Relaxed structures: SmScSi

Films of SmScSi were cut with (001) or (100) faces. Each has the bulk's composition, and bare surfaces. The in-plane lattice was held at the bulk's, and all atoms relaxed.

The (001) surface of SmScSi (I4/mmm), 7.8 Å film, spin-polarized, relaxed in PBEsol:
6
Lattice="4.2428 0 0 0 4.2428 0 0 0 18.5636" pbc="T T F"
Sm 2.121 2.121 6.551
Si 0 0 7.387
Sc 2.121 0 9.282
Sc 0 2.121 9.282
Si 0 0 11.176
Sm 2.121 2.121 12.013

The (100) surface of SmScSi (I4/mmm), 8.5 Å film, spin-polarized, relaxed in PBEsol:
24
Lattice="15.6839 0 0 0 4.2428 0 0 0 19.3647" pbc="T T F"
Sc 7.842 0 6.15
Sm 4.809 2.121 6.385
Sm 10.875 2.121 6.385
Sc 0 0 6.712
Si 1.85 2.121 7.088
Si 13.834 2.121 7.088
Si 5.956 0 8.157
Si 9.728 0 8.157
Sc 7.842 2.121 8.186
Sm 2.775 0 8.982
Sm 12.909 0 8.982
Sc 0 2.121 9.004
Sc 7.842 0 10.361
Sm 5.067 2.121 10.383
Sm 10.617 2.121 10.383
Sc 0 0 11.178
Si 1.886 2.121 11.208
Si 13.798 2.121 11.208
Si 5.992 0 12.277
Si 9.692 0 12.277
Sc 7.842 2.121 12.653
Sm 3.033 0 12.98
Sm 12.651 0 12.98
Sc 0 2.121 13.215
